Computed properties of PuSi3 (P4/mmm)

This crystal was built from PuSn3 (Pm-3m) by replacing Sn by Ge, then replacing Ge by Si.

Method
We optimised the atoms and lattice with plane-wave PBEsol in our DFT code, keeping the symmetry. We then ran the hybrid HSE06 (our DFT code) on the result.

Computing times, on virtual CPUs of a shared AMD EPYC server
Method | k-points | One run
PBEsol (our DFT code) | 8×8×4 | 60 s on 1 CPU
r2SCAN (VASP) | 8×8×4 | not given
r2SCAN-L (VASP) | 8×8×4 | not given
HSE06 (our DFT code) | 7×7×3 | 68 s on 16 CPUs
One run is the wall time to compute the 8-atom cell from scratch, at fixed geometry with those k-points, plus any analysis of its bands, orbitals and charges, which differs between methods.

Several 5f metals to which DFT gives moments, such as δ-Pu and UAl2, really have no magnetic order. Spin-orbit coupling is strong in a 5f shell, and a method leaves it out unless its name or settings say otherwise. Spin-orbit coupling splits 5f bands by about 1 eV, so the gaps, masses and densities of states of a method without it are rough. Energies that count from Pu use its fcc form with parallel spins, and not the stable α phase. PBEsol: Without a Hubbard U, the 5f levels lie too near the Fermi level, and PBEsol's volumes for magnetic 5f compounds are typically 4 to 5% below the measured ones. HSE06: A partly filled 5f shell can settle in one of several states, which need not be the lowest, nor the same in every cell. HSE06 tends to make a metal's bands too wide and its moments too large, so a GGA is often nearer to measurement. The density of states is a broadened average over interpolated bands, and can be 20% or more from the value at the Fermi level itself. Bulk PuSi3 was computed with one antiparallel order, which can lower its symmetry. At its relaxed geometry under PBEsol, the parallel order ends about 200 meV per magnetic atom higher, and no other order was tried.

Properties
Method | Formation energy (eV/atom) | Volume per atom (Å³) | Bulk modulus (GPa) | Density of states within 0.4 eV of E_F (states/eV per atom)
PBEsol | −0.595 | 15.72 | 116 | 0.93
HSE06 | n/a | n/a | n/a | 0.41

It has no band gap in PBEsol, and the states at the Fermi level are mainly Pu f. It has none in HSE06 either. The machine-learned potential SevenNet-0 disagrees on the bulk modulus, giving 182 GPa. r2SCAN in the program VASP disagrees on the formation energy, giving −0.346 eV/atom.

Stability
At 0 K, PBEsol finds no imaginary vibration at the zone centre, though the machine-learned potential SevenNet-0 finds it unstable, with imaginary vibration at the zone centre (down to 132i cm⁻¹).

Structure
data_PuSi3
_symmetry_space_group_name_H-M 'P4/mmm'
_symmetry_Int_Tables_number 123
_cell_length_a 4.011
_cell_length_b 4.011
_cell_length_c 3.909
_cell_angle_alpha 90
_cell_angle_beta 90
_cell_angle_gamma 90
loop_
_atom_site_label
_atom_site_fract_x
_atom_site_fract_y
_atom_site_fract_z
Si1 0 0.5 0.5
Si2 0.5 0.5 0
Pu1 0 0 0